Relaxed structures: K4Sb3

In K4Sb3, a fraction x of the Sb atoms was replaced by P. Every composition used one cell of 14 atoms with 6 of these sites, and the atoms and the lattice relaxed.

K4Sb3 (Cmcm), relaxed in PBE+D3(BJ) (CP2K):
{"group": "Cmcm", "cell": {"a": 5.374, "b": 12.156, "c": 16.668}, "sites": [["K", "4b", 0, 0.5, 0], ["K", "4c", 0, 0.4713, 0.25], ["K", "8f", 0, 0.1947, 0.1063], ["Sb", "4c", 0, 0.2358, 0.75], ["Sb", "8f", 0, 0.1065, 0.6088]]}

K8Sb5P (Cm), relaxed in PBE+D3(BJ) (CP2K):
{"group": "Cm", "cell": {"a": 12.042, "b": 5.283, "c": 16.37, "beta": 90.28}, "sites": [["K", "2a", 0.0012, 0.5, 0.0013], ["K", "2a", 0.0301, 0.5, 0.7467], ["K", "2a", 0.1868, 0, 0.3937], ["K", "2a", 0.1987, 0, 0.1102], ["K", "2a", 0.3016, 0.5, 0.5955], ["K", "2a", 0.3097, 0.5, 0.8926], ["K", "2a", 0.4742, 0, 0.4946], ["K", "2a", 0.477, 0, 0.2588], ["P", "2a", 0.3946, 0.5, 0.3891], ["Sb", "2a", 0.1043, 0, 0.6023], ["Sb", "2a", 0.1114, 0, 0.8901], ["Sb", "2a", 0.2382, 0, 0.7449], ["Sb", "2a", 0.2744, 0.5, 0.2638], ["Sb", "2a", 0.3978, 0.5, 0.1164]]}

K4SbP2 (Cmcm), relaxed in PBE+D3(BJ) (CP2K):
{"group": "Cmcm", "cell": {"a": 4.995, "b": 11.647, "c": 15.414}, "sites": [["K", "4b", 0, 0.5, 0], ["K", "4c", 0, 0.4778, 0.25], ["K", "8f", 0, 0.1939, 0.0987], ["P", "8f", 0, 0.1076, 0.613], ["Sb", "4c", 0, 0.2253, 0.75]]}

K8SbP5 (Amm2), relaxed in PBE+D3(BJ) (CP2K):
{"group": "Amm2", "cell": {"a": 15.029, "b": 4.972, "c": 11.386}, "sites": [["K", "2a", 0, 0, 0.4846], ["K", "2b", 0.5, 0, 0.5247], ["K", "4c", 0.1371, 0, 0.1923], ["K", "4c", 0.2481, 0, 0.4951], ["K", "4c", 0.3449, 0, 0.8051], ["P", "2a", 0, 0, 0.7869], ["P", "4c", 0.1237, 0, 0.8867], ["P", "4c", 0.358, 0, 0.1087], ["Sb", "2b", 0.5, 0, 0.2279]]}

K4P3 (Cmcm), relaxed in PBE+D3(BJ) (CP2K):
{"group": "Cmcm", "cell": {"a": 4.94, "b": 11.111, "c": 14.661}, "sites": [["K", "4b", 0, 0.5, 0], ["K", "4c", 0, 0.4835, 0.25], ["K", "8f", 0, 0.1929, 0.11], ["P", "4c", 0, 0.2156, 0.75], ["P", "8f", 0, 0.1138, 0.6221]]}
